Computed properties of FeCo2Ni5 (Pm)

The starting structure is that of Ni (Fm-3m), with 1/8 of the Ni replaced by Fe and 1/4 of the Ni replaced by Co in one ordered arrangement.

Structure relaxed by PBEsol in the program VASP. Also run on that structure: LAK (VASP). Relaxed separately: the machine-learned potential MACE-MPA-0.

Computing times, on virtual CPUs of a shared server
Method | k-points | One run
PBEsol (VASP) | 8×15×5 | 2.8 min on 8 CPUs
LAK (VASP) | 8×15×5 | 8.9 min on 16 CPUs
MACE-MPA-0 | n/a | under 1 s on 1 CPU
One run is the wall time to compute the 8-atom cell from scratch, at fixed geometry with those k-points, plus any analysis of its bands, orbitals and charges, which differs between methods.

The density of states is a broadened average over interpolated bands, and can be 20% or more from the value at the Fermi level itself. The spins were started parallel, and another order may lie lower.

The crystal is monoclinic (Pm). Its primitive cell in POSCAR format:
FeCo2Ni5
1.0
4.9137 0 0.0013
0 2.4442 0
0.0018 0 6.9692
Fe Co Ni
1 2 5
Direct
0.0007 0 0.9996
0.748 0.5 0.2527
0.9999 0 0.4993
0.5004 0 0.4982
0.7497 0.5 0.7487
0.2511 0.5 0.7488
0.5011 0 0.0011
0.2492 0.5 0.2516

Property | PBEsol | MACE-MPA-0 | LAK
Formation energy (eV/atom) | −0.016 | −0.015 | n/a
Spin moment per atom (μB) | 1.11 | n/a | 1.27
Volume per atom (Å³) | 10.46 | 11.07 | n/a
Bulk modulus (GPa) | n/a | 201 | n/a
Density of states within 0.4 eV of E_F (states/eV per atom) | 1.15 | n/a | 0.81

It has no band gap in PBEsol, and the states at the Fermi level are mainly Ni d and Co d.

At 0 K, MACE-MPA-0 finds no imaginary vibration in a supercell of 64 atoms.